Relaxed structures from a DFT study of interstitial Ta in AlN (P63mc)

They can include metastable forms and reference structures, such as a clean host or a free molecule. Learned potentials proposed many of the starting structures, and made any amorphous part.

A periodic cell (Al32N32Ta, charge +3), relaxed in r2SCAN:
65
Lattice="7.7677 2.6908 -4.9791 -1.5535 8.0724 -4.9791 7.7677 2.6908 4.9791" pbc="T T T"
Ta 6.611 10.55 -9.046
N 4.716 9.849 -8.103
N 7.72 9.911 -7.662
Al 3.117 8.966 -7.459
Al 6.127 8.818 -7.209
N 4.698 6.276 -5.566
N 7.758 6.434 -5.619
N 3.103 8.974 -5.566
N 10.749 11.616 -5.619
N 9.328 8.982 -5.487
N 6.176 8.986 -5.382
Al 7.761 4.723 -5.129
Al 12.233 12.469 -5.129
Al 4.672 4.495 -4.959
Al 3.132 7.165 -4.991
Al 9.353 7.187 -4.985
Al 10.896 9.859 -4.986
Al 6.192 7.173 -4.916
Al 4.604 9.909 -4.926
Al 7.778 9.877 -4.926
N 1.571 4.528 -3.09
N 4.679 4.491 -3.076
N 7.825 4.471 -3.124
N 10.872 4.497 -3.079
N 6.219 7.141 -3.053
N 9.348 7.12 -3.112
N 3.092 7.164 -3.091
N 12.447 7.182 -3.068
N 10.952 9.897 -3.113
N 13.985 9.887 -3.078
N 4.613 9.889 -3.037
N 7.8 9.864 -2.914
Al 6.124 8.927 -2.588
Al 9.498 8.884 -2.636
Al 3.127 3.625 -2.477
Al 6.195 3.616 -2.455
Al 0.014 3.66 -2.529
Al 4.653 6.268 -2.477
Al 7.791 6.296 -2.48
Al 10.915 6.284 -2.484
Al 3.065 8.947 -2.529
Al 12.458 8.958 -2.484
Al 1.589 6.275 -2.418
Al 9.423 3.763 -2.229
Al 7.929 9.79 -0.948
N 9.47 8.9 -0.744
N 1.511 0.956 -0.646
N 3.117 3.599 -0.591
N 6.217 3.603 -0.579
N 4.671 6.29 -0.591
N 7.776 6.305 -0.587
N 10.91 6.272 -0.587
N 6.156 9.002 -0.646
N 14.05 6.256 -0.534
N 9.302 3.638 -0.403
Al 3.105 1.816 0.002
Al 4.657 4.504 0.008
Al 6.209 7.192 0.002
Al 9.357 7.184 -0.012
Al 7.717 4.537 0.054
Al 10.879 4.53 0.064
N 7.739 4.539 1.942
N 10.921 4.523 1.927
Al 9.328 3.711 2.391
Al 6.212 3.606 2.509

A periodic cell (Al32N32Ta, charge +3, atomic moments summing to 1.4 μB), relaxed in r2SCAN:
65
Lattice="7.7677 2.6908 -4.9791 -1.5535 8.0724 -4.9791 7.7677 2.6908 4.9791" pbc="T T T"
Ta 6.471 10.631 -9.091
N 4.709 9.87 -8.065
N 7.732 9.902 -7.7
Al 3.123 8.967 -7.444
Al 6.202 8.846 -7.238
N 4.699 6.277 -5.562
N 7.766 6.426 -5.62
N 3.11 8.969 -5.554
N 10.761 11.614 -5.62
N 9.336 8.978 -5.484
N 6.183 8.984 -5.39
Al 7.758 4.715 -5.158
Al 12.24 12.476 -5.157
Al 4.664 4.5 -4.955
Al 3.134 7.164 -4.982
Al 9.354 7.186 -4.982
Al 10.897 9.859 -4.982
Al 6.196 7.175 -4.921
Al 4.615 9.902 -4.927
Al 7.783 9.874 -4.938
N 1.573 4.526 -3.087
N 4.664 4.499 -3.07
N 7.803 4.466 -3.086
N 10.871 4.493 -3.078
N 6.221 7.134 -3.054
N 9.346 7.117 -3.107
N 3.095 7.163 -3.087
N 12.434 7.19 -3.058
N 10.953 9.9 -3.107
N 13.988 9.89 -3.078
N 4.616 9.887 -3.032
N 7.803 9.862 -2.923
Al 6.132 8.921 -2.605
Al 9.5 8.883 -2.632
Al 3.117 3.626 -2.473
Al 0.016 3.665 -2.534
Al 4.647 6.275 -2.474
Al 7.793 6.292 -2.466
Al 10.907 6.272 -2.479
Al 3.062 8.942 -2.534
Al 12.465 8.97 -2.478
Al 6.15 3.641 -2.407
Al 1.569 6.287 -2.426
Al 9.436 3.684 -2.259
Al 7.928 9.791 -0.965
N 1.537 0.921 -0.657
N 9.457 8.908 -0.724
N 6.2 8.996 -0.658
N 3.114 3.591 -0.586
N 4.676 6.297 -0.586
N 7.784 6.301 -0.576
N 10.91 6.271 -0.583
N 6.207 3.608 -0.549
N 14.036 6.265 -0.548
N 9.308 3.632 -0.411
Al 3.114 1.805 0.008
Al 4.647 4.51 0.025
Al 6.224 7.188 0.008
Al 9.36 7.184 -0.004
Al 7.728 4.531 0.052
Al 10.88 4.526 0.058
N 7.743 4.538 1.946
N 10.929 4.525 1.926
Al 9.337 3.707 2.374
Al 6.205 3.61 2.493

A periodic cell (Al32N32Ta, charge +1), relaxed in r2SCAN:
65
Lattice="7.7677 2.6908 -4.9791 -1.5535 8.0724 -4.9791 7.7677 2.6908 4.9791" pbc="T T T"
N 4.644 9.869 -8.03
N 7.763 9.9 -7.671
Al 3.117 8.965 -7.448
Al 6.206 8.924 -7.333
Al 7.782 4.609 -5.763
N 7.759 6.404 -5.695
N 4.682 6.259 -5.568
N 3.086 8.943 -5.558
N 10.781 11.592 -5.623
N 6.17 8.947 -5.452
N 9.343 8.935 -5.496
Al 12.267 12.462 -5.1
Al 4.679 4.476 -4.973
Al 6.209 7.142 -4.954
Al 9.32 7.14 -4.984
Al 3.127 7.152 -4.985
Al 4.609 9.843 -4.957
Al 7.769 9.82 -4.985
Al 10.881 9.837 -4.981
Ta 7.929 2.791 -4.108
N 1.594 4.529 -3.105
N 4.663 4.483 -3.075
N 10.875 4.483 -3.072
N 3.107 7.145 -3.095
N 6.227 7.12 -3.072
N 9.308 7.107 -3.103
N 12.381 7.195 -3.077
N 4.617 9.835 -3.083
N 10.909 9.882 -3.104
N 13.94 9.908 -3.101
N 7.782 9.81 -2.976
N 7.79 4.445 -2.67
Al 6.146 8.908 -2.576
Al 9.429 8.885 -2.616
Al 3.117 3.602 -2.48
Al 4.659 6.26 -2.49
Al 10.865 6.261 -2.486
Al 3.069 8.923 -2.534
Al 12.434 8.974 -2.481
Al 6.151 3.622 -2.356
Al 1.559 6.294 -2.435
Al 7.774 6.25 -2.424
Al 9.42 3.643 -2.247
N 1.629 0.94 -0.831
Al 7.895 9.818 -0.755
N 13.956 6.232 -0.665
N 9.441 8.902 -0.717
N 6.167 8.98 -0.67
N 3.097 3.573 -0.591
N 4.664 6.276 -0.598
N 10.892 6.271 -0.594
N 6.156 3.574 -0.47
N 7.763 6.328 -0.505
N 9.33 3.602 -0.334
Al 3.084 1.779 0
Al 4.608 4.499 0.022
Al 7.72 4.515 -0.009
Al 10.906 4.518 0.034
Al 6.19 7.214 -0.004
Al 9.357 7.183 -0.006
N 10.947 4.526 1.884
N 7.723 4.527 2.01
Al 9.387 3.623 2.255
Al 6.12 3.547 2.405
Al 7.766 6.423 2.359

A periodic cell (Al32N32Ta, charge +1, atomic moments summing to 1.3 μB), relaxed in r2SCAN:
65
Lattice="7.7677 2.6908 -4.9791 -1.5535 8.0724 -4.9791 7.7677 2.6908 4.9791" pbc="T T T"
Ta 6.513 10.593 -9.088
N 4.646 9.81 -8.05
Al 3.095 8.951 -7.439
N 7.717 9.896 -7.398
Al 6.153 8.852 -7.248
N 4.688 6.255 -5.559
N 7.752 6.422 -5.617
N 10.743 11.602 -5.617
N 9.361 8.947 -5.47
N 3.073 8.952 -5.547
N 6.117 8.948 -5.384
Al 7.75 9.877 -5.197
Al 7.779 4.709 -5.088
Al 12.239 12.436 -5.089
Al 4.676 4.477 -4.955
Al 3.12 7.147 -4.986
Al 9.35 7.169 -4.976
Al 10.896 9.845 -4.977
Al 6.182 7.162 -4.919
Al 4.583 9.89 -4.935
N 1.569 4.514 -3.087
N 4.672 4.479 -3.07
N 7.809 4.527 -3.071
N 10.865 4.492 -3.069
N 3.09 7.149 -3.087
N 6.207 7.133 -3.059
N 9.336 7.116 -3.107
N 12.432 7.174 -3.062
N 4.596 9.887 -3.055
N 10.933 9.884 -3.107
N 13.971 9.872 -3.069
N 7.783 9.857 -2.899
Al 9.439 8.902 -2.66
Al 6.132 8.935 -2.595
Al 0.002 3.646 -2.526
Al 3.12 3.605 -2.471
Al 6.206 3.593 -2.466
Al 4.652 6.259 -2.471
Al 7.778 6.299 -2.46
Al 10.894 6.274 -2.477
Al 3.058 8.94 -2.526
Al 12.442 8.956 -2.477
Al 1.55 6.281 -2.426
Al 9.392 3.701 -2.269
N 9.495 8.87 -0.768
Al 7.93 9.772 -0.839
N 1.526 1.014 -0.695
N 6.098 8.936 -0.695
N 3.12 3.586 -0.583
N 6.208 3.592 -0.58
N 4.669 6.269 -0.583
N 7.766 6.318 -0.568
N 10.909 6.267 -0.58
N 14.038 6.246 -0.538
N 9.291 3.683 -0.404
Al 3.077 1.791 0.01
Al 4.653 4.49 0.014
Al 7.709 4.54 0.045
Al 6.202 7.204 0.009
Al 9.353 7.179 -0.007
Al 10.871 4.519 0.061
N 7.718 4.531 1.925
N 10.908 4.512 1.921
Al 9.31 3.676 2.384
Al 6.205 3.593 2.514

A periodic cell (Al32N32Ta, charge -1), relaxed in r2SCAN:
65
Lattice="7.7677 2.6908 -4.9791 -1.5535 8.0724 -4.9791 7.7677 2.6908 4.9791" pbc="T T T"
Ta 6.219 10.764 -9.045
N 4.419 9.762 -8.156
Al 6.211 9.045 -7.398
N 7.775 6.456 -5.665
N 10.725 11.566 -5.665
N 4.705 6.271 -5.553
N 3.09 8.95 -5.523
N 6.194 8.989 -5.51
N 9.332 8.963 -5.55
Al 7.758 4.762 -5.087
Al 12.181 12.431 -5.087
Al 3.168 7.151 -4.965
Al 6.212 7.216 -4.952
Al 9.346 7.193 -4.972
Al 10.872 9.837 -4.972
Al 4.639 9.88 -4.954
Al 7.764 9.869 -4.97
Al 4.675 4.477 -4.927
N 7.742 4.747 -3.176
N 0.239 7.033 -3.184
N 1.628 4.44 -3.086
N 10.836 4.482 -3.058
N 3.183 7.134 -3.086
N 6.215 7.232 -3.06
N 9.34 7.19 -3.089
N 12.405 7.19 -3.057
N 10.872 9.845 -3.089
N 7.767 9.867 -3.056
N 13.964 9.902 -3.058
N 4.686 4.471 -3.032
N 4.623 9.878 -3.047
Al 3.047 8.926 -2.553
Al 3.153 3.547 -2.468
Al 1.648 6.224 -2.476
Al 4.718 6.26 -2.468
Al 10.865 6.264 -2.474
Al 7.77 6.364 -2.458
Al 6.193 8.995 -2.475
Al 9.352 8.952 -2.548
Al 12.437 8.986 -2.474
Al 10.803 11.616 -2.458
Al 6.271 3.553 -2.415
Al 9.251 3.557 -2.42
N 9.483 8.877 -0.685
N 1.565 0.906 -0.592
N 3.114 3.58 -0.569
N 10.903 6.244 -0.574
N 4.671 6.276 -0.569
N 13.96 6.291 -0.587
N 6.213 8.956 -0.592
N 6.189 3.602 -0.525
N 9.294 3.597 -0.531
N 7.776 6.303 -0.543
Al 8.013 9.723 -0.106
Al 3.082 1.787 0.042
Al 4.646 4.494 0.031
Al 7.745 4.497 0.026
Al 10.839 4.467 0.027
Al 9.373 7.135 0.014
Al 6.207 7.201 0.041
N 7.738 4.512 1.933
N 10.826 4.456 1.92
Al 7.776 6.353 2.426
Al 6.183 3.606 2.505
Al 9.288 3.594 2.504

A periodic cell (Al32N32Ta, charge -1, atomic moments summing to 1.3 μB), relaxed in r2SCAN:
65
Lattice="7.7677 2.6908 -4.9791 -1.5535 8.0724 -4.9791 7.7677 2.6908 4.9791" pbc="T T T"
Ta 6.893 10.214 -8.552
N 4.636 9.87 -7.996
Al 3.081 8.971 -7.429
Al 5.966 8.68 -7.038
N 10.813 11.718 -5.554
N 4.681 6.3 -5.504
N 7.739 6.262 -5.506
N 3.084 8.992 -5.524
N 9.306 8.989 -5.51
Al 7.684 9.919 -5.311
N 6.087 8.9 -5.214
Al 7.751 4.459 -4.961
Al 3.112 7.186 -4.969
Al 9.314 7.155 -5.022
Al 10.882 9.923 -5.022
Al 12.365 12.606 -5.006
Al 4.608 4.521 -4.908
Al 4.565 9.925 -4.863
Al 6.21 7.083 -4.814
N 0.437 6.239 -4.091
N 10.939 9.945 -3.172
N 9.294 7.137 -3.148
N 3.098 7.194 -3.05
N 4.671 4.495 -3.01
N 7.786 4.485 -3.015
N 10.93 4.639 -3.016
N 6.202 7.132 -2.976
N 12.383 7.213 -3.03
N 13.91 9.77 -2.978
N 4.58 9.931 -3.016
N 1.592 4.392 -2.892
N 7.765 9.873 -2.896
Al 9.421 8.95 -2.773
Al 6.123 8.971 -2.593
Al 1.435 6.315 -2.527
Al 3.06 8.996 -2.457
Al -0.014 3.591 -2.413
Al 3.138 3.585 -2.398
Al 6.212 3.613 -2.389
Al 4.634 6.284 -2.416
Al 7.778 6.305 -2.415
Al 10.843 6.383 -2.394
Al 12.356 8.95 -2.427
Al 9.482 3.834 -2.208
N 9.66 8.914 -0.981
Al 7.967 9.725 -0.814
N 6.108 9.022 -0.691
N 1.571 0.914 -0.628
N 13.905 6.336 -0.556
N 3.137 3.593 -0.527
N 6.204 3.628 -0.507
N 4.668 6.317 -0.544
N 7.756 6.348 -0.526
N 10.819 6.351 -0.494
N 9.312 3.731 -0.349
Al 3.077 1.808 0.07
Al 4.638 4.538 0.067
Al 7.723 4.586 0.098
Al 10.886 4.593 0.117
Al 6.233 7.293 0.091
Al 9.225 7.408 0.152
N 7.707 4.505 1.969
N 10.904 4.509 1.972
Al 9.304 3.661 2.433
Al 6.152 3.635 2.548

A periodic cell (Al32N32Ta, charge +5), relaxed in r2SCAN:
65
Lattice="7.7677 2.6908 -4.9791 -1.5535 8.0724 -4.9791 7.7677 2.6908 4.9791" pbc="T T T"
Al 6.216 8.809 -8.365
N 4.734 9.908 -8.091
N 7.696 9.907 -8.072
Al 3.149 8.965 -7.463
Ta 6.225 10.743 -6.472
N 4.676 6.351 -5.598
N 3.168 8.97 -5.573
N 7.761 6.363 -5.54
N 9.32 8.972 -5.53
N 10.8 11.626 -5.536
N 6.224 9.091 -5.42
Al 12.337 12.525 -5.153
Al 7.76 4.585 -5.14
Al 3.119 7.188 -4.961
Al 9.356 7.187 -4.965
Al 10.886 9.832 -4.963
Al 6.205 7.198 -4.944
Al 4.546 9.788 -4.687
Al 7.92 9.782 -4.694
Al 6.063 3.679 -3.343
Al 9.458 3.671 -3.346
N 10.991 4.544 -3.186
N 4.533 4.559 -3.202
N 13.989 9.738 -3.191
N 7.765 4.412 -3.119
N 1.512 4.514 -3.073
N 3.061 7.199 -3.073
N 9.324 7.152 -3.082
N 12.441 7.17 -3.056
N 10.9 9.878 -3.081
N 6.216 7.162 -3.034
N 4.665 9.853 -2.84
N 7.798 9.854 -2.848
Al 3.076 3.628 -2.514
Al 7.794 6.247 -2.484
Al 4.609 6.287 -2.514
Al 10.871 6.274 -2.504
Al 12.435 8.979 -2.504
Al 0 3.659 -2.431
Al 1.539 6.286 -2.447
Al 3.045 8.934 -2.426
Al 6.232 8.913 -2.396
Al 9.416 8.917 -2.444
N 3.136 3.636 -0.635
N 4.634 6.229 -0.636
N 7.8 6.227 -0.596
N 10.82 6.235 -0.62
N 9.385 8.935 -0.572
N 6.32 3.524 -0.467
N 9.223 3.515 -0.46
N 1.609 0.93 -0.414
N 13.927 6.317 -0.43
N 6.214 8.911 -0.419
Al 7.858 9.82 -0.168
Al 3.262 1.897 -0.109
Al 6.204 6.988 -0.116
Al 12.256 7.277 -0.113
Al 4.658 4.485 0.006
Al 10.851 4.486 0.031
Al 9.316 7.163 0.019
Al 7.784 4.619 0.277
N 10.888 4.49 1.941
N 7.788 4.489 2.124
Al 6.18 3.616 2.578
Al 9.38 3.606 2.587

A periodic cell (Al32N32Ta, atomic moments summing to 0.6 μB), relaxed in r2SCAN:
65
Lattice="7.7677 2.6908 -4.9791 -1.5535 8.0724 -4.9791 7.7677 2.6908 4.9791" pbc="T T T"
N 4.642 9.869 -8.047
Al 3.111 8.966 -7.442
N 7.776 9.906 -7.414
Al 6.195 8.938 -7.333
Al 7.796 4.613 -5.74
N 7.751 6.424 -5.73
N 4.679 6.252 -5.569
N 3.064 8.932 -5.552
N 10.803 11.596 -5.618
N 9.388 8.906 -5.473
N 6.121 8.929 -5.448
Al 7.767 9.81 -5.124
Al 12.298 12.482 -5.107
Al 4.693 4.471 -4.974
Al 3.119 7.143 -4.993
Al 6.206 7.137 -4.963
Al 9.312 7.121 -4.984
Al 10.896 9.841 -4.974
Al 4.582 9.832 -4.948
Ta 7.973 2.818 -4.092
N 1.598 4.531 -3.109
N 4.666 4.482 -3.073
N 10.876 4.48 -3.055
N 3.106 7.143 -3.096
N 6.226 7.114 -3.081
N 9.304 7.093 -3.105
N 12.373 7.201 -3.078
N 4.61 9.832 -3.087
N 10.911 9.886 -3.102
N 13.932 9.923 -3.104
N 7.778 9.79 -3.042
Al 9.405 8.893 -2.651
Al 6.162 8.922 -2.604
Al 3.114 3.596 -2.473
Al 4.662 6.259 -2.491
Al 10.866 6.262 -2.484
Al 3.074 8.925 -2.528
Al 12.433 8.977 -2.482
Al 6.153 3.605 -2.356
N 7.797 4.451 -2.422
Al 1.573 6.281 -2.412
Al 7.77 6.267 -2.409
Al 9.433 3.651 -2.179
N 1.628 0.938 -0.925
N 9.456 8.892 -0.753
N 13.95 6.228 -0.688
N 6.155 8.987 -0.701
Al 7.908 9.826 -0.716
N 3.087 3.555 -0.586
N 4.673 6.274 -0.599
N 10.899 6.273 -0.594
N 6.112 3.547 -0.467
N 7.761 6.377 -0.49
N 9.362 3.621 -0.248
Al 7.708 4.517 -0.149
Al 3.037 1.747 -0.002
Al 4.593 4.491 0.024
Al 6.189 7.24 -0.003
Al 9.364 7.193 -0.009
Al 10.938 4.528 0.051
N 10.962 4.535 1.888
N 7.701 4.536 1.957
Al 9.361 3.608 2.149
Al 7.758 6.405 2.324
Al 6.134 3.555 2.382

A periodic cell (Al32N32Ta, charge +2, atomic moments summing to 0.7 μB), relaxed in r2SCAN:
65
Lattice="7.7677 2.6908 -4.9791 -1.5535 8.0724 -4.9791 7.7677 2.6908 4.9791" pbc="T T T"
Ta 6.489 10.604 -9.088
N 4.666 9.828 -8.054
N 7.712 9.899 -7.63
Al 3.105 8.956 -7.443
Al 6.173 8.844 -7.247
N 4.681 6.263 -5.561
N 7.754 6.424 -5.619
N 3.088 8.957 -5.552
N 10.742 11.601 -5.618
N 9.324 8.968 -5.479
N 6.162 8.969 -5.391
Al 7.779 4.719 -5.105
Al 12.233 12.432 -5.106
Al 4.67 4.48 -4.956
Al 3.117 7.154 -4.98
Al 9.346 7.18 -4.979
Al 10.884 9.843 -4.979
Al 7.763 9.87 -4.956
Al 6.182 7.165 -4.924
Al 4.599 9.891 -4.936
N 1.563 4.519 -3.082
N 4.664 4.483 -3.072
N 7.804 4.499 -3.076
N 10.864 4.49 -3.074
N 6.207 7.129 -3.06
N 9.336 7.118 -3.104
N 3.083 7.151 -3.083
N 12.433 7.173 -3.056
N 10.932 9.883 -3.105
N 13.972 9.874 -3.074
N 4.603 9.881 -3.048
N 7.785 9.857 -2.915
Al 6.115 8.914 -2.589
Al 9.468 8.885 -2.625
Al 0.003 3.648 -2.529
Al 3.115 3.613 -2.473
Al 4.642 6.26 -2.473
Al 7.779 6.287 -2.464
Al 10.896 6.27 -2.478
Al 3.056 8.938 -2.529
Al 12.446 8.956 -2.478
Al 6.179 3.608 -2.442
Al 1.544 6.284 -2.42
Al 9.41 3.686 -2.267
Al 7.901 9.789 -0.905
N 1.533 0.97 -0.679
N 9.449 8.896 -0.73
N 6.141 8.95 -0.679
N 3.112 3.59 -0.583
N 6.204 3.594 -0.567
N 4.662 6.274 -0.584
N 7.769 6.302 -0.573
N 10.899 6.269 -0.581
N 14.042 6.245 -0.531
N 9.296 3.634 -0.412
Al 3.094 1.8 0.007
Al 4.649 4.492 0.021
Al 7.716 4.527 0.043
Al 6.203 7.184 0.006
Al 9.345 7.178 -0.001
Al 10.868 4.518 0.055
N 7.727 4.528 1.931
N 10.912 4.515 1.92
Al 9.32 3.702 2.391
Al 6.206 3.594 2.513

A periodic cell (Al32N32Ta, charge +2, atomic moments summing to 2 μB), relaxed in r2SCAN:
65
Lattice="7.7677 2.6908 -4.9791 -1.5535 8.0724 -4.9791 7.7677 2.6908 4.9791" pbc="T T T"
N 4.693 9.895 -8.057
N 7.738 9.919 -7.675
Al 3.134 8.971 -7.448
Al 6.202 8.927 -7.295
N 7.755 6.399 -5.698
N 4.684 6.255 -5.568
N 3.088 8.946 -5.561
N 10.77 11.591 -5.623
N 9.334 8.934 -5.496
N 6.166 8.946 -5.423
Al 12.252 12.452 -5.111
Al 4.684 4.479 -4.96
Al 3.124 7.149 -4.989
Al 9.316 7.132 -4.988
Al 7.769 9.809 -4.965
Al 10.878 9.834 -4.986
Al 6.207 7.129 -4.945
Al 4.601 9.842 -4.941
Ta 7.986 2.81 -4.17
N 1.597 4.536 -3.111
N 4.675 4.478 -3.063
N 10.846 4.465 -3.056
N 3.099 7.144 -3.095
N 6.222 7.113 -3.066
N 9.308 7.093 -3.107
N 12.376 7.194 -3.071
N 4.601 9.83 -3.069
N 10.922 9.893 -3.109
N 13.939 9.929 -3.098
N 7.788 9.802 -2.946
N 7.795 4.419 -2.704
Al 6.125 8.896 -2.591
Al 9.466 8.864 -2.631
Al 3.119 3.613 -2.474
Al 4.65 6.258 -2.486
Al 10.863 6.251 -2.484
Al 3.051 8.916 -2.535
Al 12.44 8.975 -2.479
Al 7.771 6.239 -2.439
Al 1.55 6.3 -2.448
Al 6.153 3.624 -2.326
Al 9.405 3.638 -2.172
Al 0 1.927 -0.902
Al 7.898 9.797 -0.897
N 1.607 0.927 -0.813
N 9.442 8.902 -0.729
N 6.174 9.007 -0.664
N 3.095 3.569 -0.587
N 13.988 6.228 -0.647
N 4.666 6.284 -0.595
N 10.902 6.268 -0.591
N 7.763 6.322 -0.511
N 6.158 3.576 -0.45
N 9.322 3.603 -0.269
Al 3.083 1.778 0.006
Al 4.6 4.505 0.027
Al 7.707 4.525 0.022
Al 6.194 7.22 -0.003
Al 9.361 7.185 -0.014
Al 10.914 4.527 0.051
N 10.964 4.533 1.899
N 7.718 4.537 2.038
Al 9.398 3.629 2.217
Al 6.101 3.536 2.4
Al 7.766 6.458 2.352

A periodic cell (Al32N32Ta, charge +4, atomic moments summing to 0.7 μB), relaxed in r2SCAN:
65
Lattice="7.7677 2.6908 -4.9791 -1.5535 8.0724 -4.9791 7.7677 2.6908 4.9791" pbc="T T T"
Ta 6.578 10.57 -9.041
N 4.754 9.876 -8.115
N 7.731 9.904 -7.719
Al 3.12 8.966 -7.456
Al 6.146 8.807 -7.195
N 4.699 6.28 -5.564
N 7.76 6.435 -5.619
N 3.109 8.976 -5.566
N 10.75 11.614 -5.619
N 9.33 8.982 -5.489
N 6.183 8.989 -5.375
Al 7.73 4.72 -5.184
Al 12.22 12.498 -5.184
Al 4.661 4.502 -4.958
Al 3.135 7.166 -4.988
Al 9.352 7.184 -4.982
Al 10.898 9.861 -4.982
Al 6.192 7.171 -4.909
Al 4.605 9.91 -4.917
Al 7.786 9.872 -4.914
N 7.82 4.424 -3.135
N 1.572 4.525 -3.09
N 4.67 4.496 -3.073
N 10.871 4.492 -3.078
N 9.347 7.112 -3.109
N 3.095 7.164 -3.09
N 12.435 7.189 -3.069
N 10.957 9.902 -3.108
N 13.989 9.891 -3.079
N 6.222 7.138 -3.044
N 4.612 9.887 -3.022
N 7.802 9.862 -2.921
Al 6.126 8.926 -2.608
Al 9.512 8.876 -2.633
Al 3.121 3.625 -2.473
Al 0.017 3.668 -2.532
Al 4.649 6.272 -2.474
Al 7.793 6.295 -2.478
Al 10.914 6.278 -2.481
Al 3.059 8.939 -2.532
Al 12.463 8.962 -2.481
Al 6.159 3.636 -2.421
Al 1.603 6.266 -2.418
Al 9.442 3.753 -2.215
Al 7.935 9.786 -0.997
N 9.457 8.908 -0.726
N 1.497 0.901 -0.622
N 3.109 3.59 -0.589
N 6.209 3.607 -0.561
N 4.673 6.301 -0.59
N 7.779 6.299 -0.588
N 10.908 6.27 -0.585
N 14.036 6.264 -0.55
N 6.197 9.041 -0.622
N 9.303 3.63 -0.395
Al 3.112 1.812 0.007
Al 4.644 4.511 0.015
Al 6.216 7.187 0.007
Al 9.358 7.182 -0.009
Al 7.716 4.535 0.061
Al 10.882 4.531 0.07
N 10.925 4.521 1.935
N 7.74 4.541 1.956
Al 9.329 3.709 2.372
Al 6.198 3.614 2.493

A periodic cell (Al32N32Ta, charge +5), relaxed in r2SCAN:
65
Lattice="7.7677 2.6908 -4.9791 -1.5535 8.0724 -4.9791 7.7677 2.6908 4.9791" pbc="T T T"
N 4.661 9.911 -8.099
N 7.753 9.879 -8.034
Al 6.172 8.966 -7.545
Al 3.213 9.061 -7.378
N 6.072 8.932 -5.657
N 4.627 6.347 -5.622
N 7.744 6.339 -5.596
N 10.914 11.616 -5.576
N 3.059 9.023 -5.521
N 9.318 9.119 -5.513
Al 7.555 9.749 -5.188
Al 11.084 9.748 -5.177
Al 4.714 4.602 -4.998
Al 7.719 4.557 -4.994
Al -0.022 7.223 -4.962
Al 3.099 7.209 -4.974
Al 6.181 7.188 -5.011
Al 9.286 7.215 -5.016
Al 4.633 9.911 -4.983
Al 12.497 12.618 -4.99
Al 9.307 10.692 -3.967
N 12.432 7.252 -3.155
N 7.823 9.944 -3.157
N 10.793 9.94 -3.156
N 13.961 9.899 -3.15
N 1.546 4.519 -3.051
N 4.646 4.486 -3.126
N 7.739 4.526 -3.104
N 3.124 7.185 -3.069
N 6.231 7.225 -3.124
N 9.284 7.211 -3.131
N 4.683 9.919 -3.095
N 10.871 4.55 -2.84
Al 10.874 6.462 -2.652
Al 9.221 3.581 -2.595
Al 4.714 6.278 -2.57
Al 3.198 8.955 -2.597
Al -0.04 3.641 -2.501
Al 3.102 3.631 -2.523
Al 6.208 3.621 -2.517
Al 1.56 6.323 -2.512
Al 7.754 6.3 -2.515
Al 6.213 8.994 -2.518
Al 12.443 9.021 -2.531
Al 9.296 8.867 -2.364
N 4.794 6.232 -0.691
N 10.857 6.563 -0.682
N 9.279 3.543 -0.585
N 3.093 3.612 -0.605
N 6.227 3.588 -0.627
N 7.824 6.296 -0.614
N 13.95 6.311 -0.624
N 6.24 9.007 -0.631
N 1.532 0.956 -0.539
Ta 10.868 4.677 -0.509
N 9.293 9.039 -0.548
Al 4.698 4.477 -0.063
Al 6.266 7.202 -0.051
Al 3.076 1.849 0.022
Al 7.689 4.539 0.016
Al 9.251 7.283 0.056
N 10.861 4.4 1.711
N 7.733 4.54 1.89
Al 6.186 3.643 2.465
Al 9.184 3.683 2.582

A periodic cell (Al32N32Ta, charge +4, atomic moments summing to 0.7 μB), relaxed in r2SCAN:
65
Lattice="7.7677 2.6908 -4.9791 -1.5535 8.0724 -4.9791 7.7677 2.6908 4.9791" pbc="T T T"
N 4.826 9.909 -8.152
N 7.781 9.858 -8.094
Al 6.305 8.912 -7.469
N 7.792 6.247 -5.633
N 6.254 8.908 -5.581
N 9.327 8.906 -5.628
N 3.115 9.02 -5.601
N 4.664 6.255 -5.543
N 10.87 11.631 -5.353
Al 10.872 9.718 -5.072
Al 12.555 12.57 -5.119
Al 7.791 4.489 -5.046
Al 6.25 7.116 -4.994
Al 9.308 7.134 -5.016
Al 3.112 7.15 -4.997
Al 7.795 9.812 -5
Al 4.806 9.737 -4.842
N 1.445 4.519 -3.161
N 7.87 4.517 -3.158
N 4.655 4.376 -3.056
N 6.234 7.117 -3.109
N 9.342 7.129 -3.13
N 3.121 7.155 -3.077
N 10.888 9.669 -3.135
N 7.789 9.826 -3.113
N 13.943 9.84 -3.101
N 10.897 4.44 -2.994
N 12.436 7.133 -3.039
N 4.683 9.81 -2.993
Ta 10.87 11.652 -3.041
Al 2.934 3.664 -2.691
Al 6.375 3.667 -2.7
Al 9.315 3.535 -2.495
Al 4.687 6.246 -2.524
Al 1.537 6.276 -2.538
Al 7.796 6.267 -2.518
Al 10.867 6.267 -2.483
Al 6.273 8.889 -2.499
Al 9.298 8.892 -2.502
Al 3.126 8.916 -2.444
Al 12.464 8.91 -2.437
Al 4.66 2.674 -1.326
N 1.535 0.848 -0.625
N 3.175 3.503 -0.64
N 6.146 3.496 -0.645
N 9.261 3.525 -0.625
N 7.752 6.227 -0.627
N 4.684 6.259 -0.635
N 10.849 6.284 -0.593
N 13.988 6.279 -0.586
N 6.264 8.914 -0.627
N 9.338 8.969 -0.625
Al 10.742 4.505 -0.141
Al 9.271 7.182 -0.066
Al 7.748 4.454 -0.028
Al 6.228 7.15 -0.018
Al 12.415 7.145 -0.03
Al 7.781 9.824 -0.024
Al 2.978 1.672 0.137
Al 4.674 4.605 0.126
N 10.699 4.528 1.799
N 7.719 4.447 1.856
Al 7.724 6.247 2.441
Al 9.231 3.522 2.468
Al 6.215 3.558 2.502
